Relaxed structures: Sr3MgPtO6

In Sr3MgPtO6, every Mg atom was replaced by Ca, Zn or Cd. Each began in the structure of Sr3MgPtO6, and the atoms and the lattice relaxed within its symmetry.

Sr3ZnPtO6 (R-3c), relaxed in PBE (VASP):
{"group": "R-3c", "cell": {"a": 9.691, "c": 11.412}, "sites": [["O", "36f", 0.0202, 0.173, 0.3868], ["Pt", "6b", 0, 0, 0], ["Sr", "18e", 0, 0.3632, 0.25], ["Zn", "6a", 0, 0, 0.25]]}

Sr3CdPtO6 (R-3c), relaxed in PBE (VASP):
{"group": "R-3c", "cell": {"a": 9.729, "c": 11.846}, "sites": [["Cd", "6a", 0, 0, 0.25], ["O", "36f", 0.0226, 0.1791, 0.3949], ["Pt", "6b", 0, 0, 0], ["Sr", "18e", 0, 0.363, 0.25]]}

Sr3CdPtO6 (R-3c), held on the lattice of Sr3MgPtO6, relaxed in PBE (VASP):
{"group": "R-3c", "cell": {"a": 9.729, "c": 11.232}, "sites": [["Cd", "6a", 0, 0, 0.25], ["O", "36f", 0.025, 0.1826, 0.394], ["Pt", "6b", 0, 0, 0], ["Sr", "18e", 0, 0.3645, 0.25]]}
